Relaxed structures: Nb3Pt

In Nb3Pt, every Nb atom was replaced by Cr, Mo or Ta. Each began in the structure of Nb3Pt, and the atoms and the lattice relaxed within its symmetry.

Nb3Pt (Pm-3n), relaxed in r2SCAN+rVV10 (VASP):
{"group": "Pm-3n", "cell": {"a": 5.184}, "sites": [["Nb", "6c", 0, 0.5, 0.25], ["Pt", "2a", 0, 0, 0]]}

Nb3Pt (Pm-3n), relaxed in MS0 (VASP):
{"group": "Pm-3n", "cell": {"a": 5.143}, "sites": [["Nb", "6c", 0, 0.5, 0.25], ["Pt", "2a", 0, 0, 0]]}

Mo3Pt (Pm-3n), relaxed in MS0 (VASP):
{"group": "Pm-3n", "cell": {"a": 4.965}, "sites": [["Mo", "6c", 0, 0.5, 0.25], ["Pt", "2a", 0, 0, 0]]}

Ta3Pt (Pm-3n), relaxed in r2SCAN+rVV10 (VASP):
{"group": "Pm-3n", "cell": {"a": 5.16}, "sites": [["Pt", "2a", 0, 0, 0], ["Ta", "6c", 0, 0.5, 0.25]]}

Ta3Pt (Pm-3n), relaxed in MS0 (VASP):
{"group": "Pm-3n", "cell": {"a": 5.122}, "sites": [["Pt", "2a", 0, 0, 0], ["Ta", "6c", 0, 0.5, 0.25]]}

Mo3Pt (Pm-3n), held on the lattice of Nb3Pt, relaxed in r2SCAN (VASP):
{"group": "Pm-3n", "cell": {"a": 5.169}, "sites": [["Mo", "6c", 0, 0.5, 0.25], ["Pt", "2a", 0, 0, 0]]}

Mo3Pt (Pm-3n), held on the lattice of Nb3Pt, relaxed in PBEsol (VASP):
{"group": "Pm-3n", "cell": {"a": 5.129}, "sites": [["Mo", "6c", 0, 0.5, 0.25], ["Pt", "2a", 0, 0, 0]]}

Mo3Pt (Pm-3n), held on the lattice of Nb3Pt, relaxed in LDA (GPAW):
{"group": "Pm-3n", "cell": {"a": 5.09}, "sites": [["Mo", "6c", 0, 0.5, 0.25], ["Pt", "2a", 0, 0, 0]]}

Mo3Pt (Pm-3n), held on the lattice of Nb3Pt, relaxed in MS0 (VASP):
{"group": "Pm-3n", "cell": {"a": 5.143}, "sites": [["Mo", "6c", 0, 0.5, 0.25], ["Pt", "2a", 0, 0, 0]]}
